Relaxed structures: AgO

In AgO, every O atom was replaced by S or Se. Each began in the structure of AgO, and the atoms and the lattice relaxed within its symmetry.

AgO (P21/c), unstable to distortion according to a learned potential, relaxed in PBEsol (VASP):
{"group": "P2_1/c", "cell": {"a": 5.71, "b": 3.539, "c": 5.508, "beta": 107.5}, "sites": [["Ag", "2a", 0, 0, 0], ["Ag", "2d", 0.5, 0, 0.5], ["O", "4e", 0.2897, 0.6679, 0.2189]]}

AgS (C2/c), relaxed in PBEsol (VASP):
{"group": "C2/c", "cell": {"a": 6.048, "b": 4.238, "c": 6.199, "beta": 106.67}, "sites": [["Ag", "4d", 0.25, 0.25, 0.5], ["S", "4e", 0, 0.1212, 0.75]]}

AgSe (C2/c), relaxed in PBEsol (VASP):
{"group": "C2/c", "cell": {"a": 6.421, "b": 4.346, "c": 6.421, "beta": 108.02}, "sites": [["Ag", "4d", 0.25, 0.25, 0.5], ["Se", "4e", 0, 0.1375, 0.75]]}
